Relaxed structures: BiMoN3

Sheets with different numbers of (001) layers were taken from layered BiMoN3, stacked as in the bulk. Indices refer to the conventional cell of the ordered crystal (P4mm). Each sheet stands free in vacuum, and its atoms and in-plane lattice relaxed.

BiMoN3 (P4mm), relaxed in rev-vdW-DF2 (Quantum ESPRESSO):
{"group": "P4mm", "cell": {"a": 3.851, "c": 4.82}, "sites": [["Bi", "1b", 0.5, 0.5, 0.3929], ["Mo", "1a", 0, 0, 0.8132], ["N", "1a", 0, 0, 0.174], ["N", "2c", 0, 0.5, 0.6781]]}

BiMoN3 (P4mm), relaxed in LDA (SIESTA):
{"group": "P4mm", "cell": {"a": 3.813, "c": 4.727}, "sites": [["Bi", "1b", 0.5, 0.5, 0.3761], ["Mo", "1a", 0, 0, 0.8142], ["N", "1a", 0, 0, 0.1863], ["N", "2c", 0, 0.5, 0.6798]]}

A sheet of BiMoN3 (P4mm), 1 layer, relaxed in rev-vdW-DF2 (Quantum ESPRESSO):
5
Lattice="3.9718 0 0 0 3.9718 0 0 0 16.7587" pbc="T T F"
Bi 1.986 1.986 6.67
N 1.986 0 7.824
N 0 1.986 7.824
Mo 0 0 8.526
N 0 0 10.176

A sheet of BiMoN3 (P4mm), 1 layer, relaxed in LDA (SIESTA):
5
Lattice="3.9596 0 0 0 3.9596 0 0 0 16.7587" pbc="T T F"
Bi 1.98 1.98 6.661
N 1.98 0 7.839
N 0 1.98 7.839
Mo 0 0 8.51
N 0 0 10.173

A sheet of BiMoN3 (P4mm), 2 layers, relaxed in rev-vdW-DF2 (Quantum ESPRESSO):
10
Lattice="3.9121 0 0 0 3.9121 0 0 0 21.7044" pbc="T T F"
Bi 1.956 1.956 6.616
N 1.956 0 7.805
N 0 1.956 7.805
Mo 0 0 8.516
N 0 0 10.218
Bi 1.956 1.956 11.503
N 1.956 0 12.807
N 0 1.956 12.807
Mo 0 0 13.512
N 0 0 15.179

A sheet of BiMoN3 (P4mm), 2 layers, relaxed in LDA (SIESTA):
10
Lattice="3.8818 0 0 0 3.8818 0 0 0 21.7044" pbc="T T F"
Bi 1.941 1.941 6.676
N 1.941 0 7.898
N 0 1.941 7.898
Mo 0 0 8.595
N 0 0 10.314
Bi 1.941 1.941 11.388
N 1.941 0 12.739
N 0 1.941 12.739
Mo 0 0 13.419
N 0 0 15.104
